Relaxed structures: MnFeAl2Sn2

Biaxial strain was applied to MnFeAl2Sn2 in the (001) plane. Positive strain is tensile. The atoms and the rest of the lattice relaxed, so that the only stress is the imposed one.

MnFeAl2Sn2 (P-4m2), -1.2% biaxial strain in the (001) plane, spin-polarized, relaxed in PBEsol (GPAW):
{"group": "P-4m2", "cell": {"a": 4.029, "c": 6.029}, "sites": [["Al", "2g", 0, 0.5, 0.7514], ["Fe", "1b", 0.5, 0.5, 0], ["Mn", "1a", 0, 0, 0], ["Sn", "2g", 0, 0.5, 0.2949]]}

MnFeAl2Sn2 (P-4m2), -2.4% biaxial strain in the (001) plane, spin-polarized, relaxed in PBEsol (GPAW):
{"group": "P-4m2", "cell": {"a": 3.98, "c": 6.072}, "sites": [["Al", "2g", 0, 0.5, 0.7505], ["Fe", "1b", 0.5, 0.5, 0], ["Mn", "1a", 0, 0, 0], ["Sn", "2g", 0, 0.5, 0.2969]]}

MnFeAl2Sn2 (P-4m2), -3.6% biaxial strain in the (001) plane, spin-polarized, relaxed in PBEsol (GPAW):
{"group": "P-4m2", "cell": {"a": 3.932, "c": 6.115}, "sites": [["Al", "2g", 0, 0.5, 0.7499], ["Fe", "1b", 0.5, 0.5, 0], ["Mn", "1a", 0, 0, 0], ["Sn", "2g", 0, 0.5, 0.2988]]}

MnFeAl2Sn2 (P-4m2), -3.6% biaxial strain in the (001) plane, other dimensions held, spin-polarized, relaxed in PBEsol (GPAW):
{"group": "P-4m2", "cell": {"a": 3.932, "c": 5.984}, "sites": [["Al", "2g", 0, 0.5, 0.7496], ["Fe", "1b", 0.5, 0.5, 0], ["Mn", "1a", 0, 0, 0], ["Sn", "2g", 0, 0.5, 0.2983]]}
